Relaxed structures: Mo5Al

In Mo5Al, a fraction x of the Al atoms was replaced by Sn. Every composition used one cell of 12 atoms with 2 of these sites, and the atoms and the lattice relaxed.

Mo5Al (P2/m), relaxed in r2SCAN (our DFT code):
{"group": "P2/m", "cell": {"a": 4.398, "b": 3.192, "c": 6.947, "beta": 108.36}, "sites": [["Al", "1e", 0.5, 0.5, 0], ["Mo", "1a", 0, 0, 0], ["Mo", "2m", 0.3297, 0, 0.66], ["Mo", "2n", 0.163, 0.5, 0.3251]]}

Mo5Al (P2/m), relaxed in PBEsol (our DFT code):
{"group": "P2/m", "cell": {"a": 4.374, "b": 3.169, "c": 6.911, "beta": 108.41}, "sites": [["Al", "1e", 0.5, 0.5, 0], ["Mo", "1a", 0, 0, 0], ["Mo", "2m", 0.3296, 0, 0.6596], ["Mo", "2n", 0.163, 0.5, 0.3254]]}

Mo5Al (P2/m), relaxed in r2SCAN+D3(BJ)-ATM (our DFT code):
{"group": "P2/m", "cell": {"a": 4.387, "b": 3.184, "c": 6.93, "beta": 108.38}, "sites": [["Al", "1e", 0.5, 0.5, 0], ["Mo", "1a", 0, 0, 0], ["Mo", "2m", 0.3299, 0, 0.6603], ["Mo", "2n", 0.1629, 0.5, 0.3251]]}

Mo5Al (P2/m), relaxed in LDA (SIESTA):
{"group": "P2/m", "cell": {"a": 4.355, "b": 3.159, "c": 6.884, "beta": 108.42}, "sites": [["Al", "1e", 0.5, 0.5, 0], ["Mo", "1a", 0, 0, 0], ["Mo", "2m", 0.3297, 0, 0.6597], ["Mo", "2n", 0.1628, 0.5, 0.3253]]}

Mo10AlSn (C2/m), relaxed in PBEsol (our DFT code):
{"group": "C2/m", "cell": {"a": 8.834, "b": 6.388, "c": 6.988, "beta": 108.49}, "sites": [["Al", "2b", 0, 0.5, 0], ["Mo", "4e", 0.25, 0.25, 0], ["Mo", "4i", 0.167, 0.5, 0.6719], ["Mo", "4i", 0.1692, 0, 0.6709], ["Mo", "8j", 0.0859, 0.2539, 0.3441], ["Sn", "2a", 0, 0, 0]]}

Mo10AlSn (C2/m), relaxed in SCAN+rVV10 (VASP):
{"group": "C2/m", "cell": {"a": 8.865, "b": 6.411, "c": 7.01, "beta": 108.53}, "sites": [["Al", "2b", 0, 0.5, 0], ["Mo", "4e", 0.25, 0.25, 0], ["Mo", "4i", 0.1671, 0.5, 0.6725], ["Mo", "4i", 0.1692, 0, 0.671], ["Mo", "8j", 0.086, 0.2542, 0.3441], ["Sn", "2a", 0, 0, 0]]}

Mo10AlSn (C2/m), relaxed in r2SCAN+D3(BJ)-ATM (our DFT code):
{"group": "C2/m", "cell": {"a": 8.866, "b": 6.416, "c": 7.009, "beta": 108.5}, "sites": [["Al", "2b", 0, 0.5, 0], ["Mo", "4e", 0.25, 0.25, 0], ["Mo", "4i", 0.1672, 0.5, 0.6724], ["Mo", "4i", 0.1692, 0, 0.6715], ["Mo", "8j", 0.0858, 0.2541, 0.3438], ["Sn", "2a", 0, 0, 0]]}

Mo10AlSn (C2/m), relaxed in HSE06 (our DFT code):
{"group": "C2/m", "cell": {"a": 8.841, "b": 6.408, "c": 6.991, "beta": 108.49}, "sites": [["Al", "2b", 0, 0.5, 0], ["Mo", "4e", 0.25, 0.25, 0], ["Mo", "4i", 0.1672, 0.5, 0.6724], ["Mo", "4i", 0.1691, 0, 0.6715], ["Mo", "8j", 0.0859, 0.254, 0.3445], ["Sn", "2a", 0, 0, 0]]}

Mo10AlSn (C2/m), relaxed in HSEsol+SOC (our DFT code):
{"group": "C2/m", "cell": {"a": 8.789, "b": 6.369, "c": 6.951, "beta": 108.44}, "sites": [["Al", "2b", 0, 0.5, 0], ["Mo", "4e", 0.25, 0.25, 0], ["Mo", "4i", 0.1672, 0.5, 0.6723], ["Mo", "4i", 0.1689, 0, 0.6714], ["Mo", "8j", 0.086, 0.2538, 0.3442], ["Sn", "2a", 0, 0, 0]]}

Mo10AlSn (C2/m), relaxed in LDA (SIESTA):
{"group": "C2/m", "cell": {"a": 8.807, "b": 6.367, "c": 6.962, "beta": 108.49}, "sites": [["Al", "2b", 0, 0.5, 0], ["Mo", "4e", 0.25, 0.25, 0], ["Mo", "4i", 0.1668, 0.5, 0.6721], ["Mo", "4i", 0.1693, 0, 0.6708], ["Mo", "8j", 0.086, 0.2541, 0.3445], ["Sn", "2a", 0, 0, 0]]}

Mo5Sn (P2/m), relaxed in r2SCAN (our DFT code):
{"group": "P2/m", "cell": {"a": 4.476, "b": 3.249, "c": 7.091, "beta": 108.35}, "sites": [["Mo", "1a", 0, 0, 0], ["Mo", "2m", 0.326, 0, 0.6524], ["Mo", "2n", 0.1661, 0.5, 0.3315], ["Sn", "1e", 0.5, 0.5, 0]]}

Mo5Sn (P2/m), relaxed in PBEsol (our DFT code):
{"group": "P2/m", "cell": {"a": 4.443, "b": 3.225, "c": 7.055, "beta": 108.28}, "sites": [["Mo", "1a", 0, 0, 0], ["Mo", "2m", 0.3261, 0, 0.6528], ["Mo", "2n", 0.1667, 0.5, 0.3323], ["Sn", "1e", 0.5, 0.5, 0]]}

Mo5Sn (P2/m), relaxed in LDA (SIESTA):
{"group": "P2/m", "cell": {"a": 4.432, "b": 3.215, "c": 7.03, "beta": 108.31}, "sites": [["Mo", "1a", 0, 0, 0], ["Mo", "2m", 0.3258, 0, 0.6521], ["Mo", "2n", 0.1665, 0.5, 0.3322], ["Sn", "1e", 0.5, 0.5, 0]]}
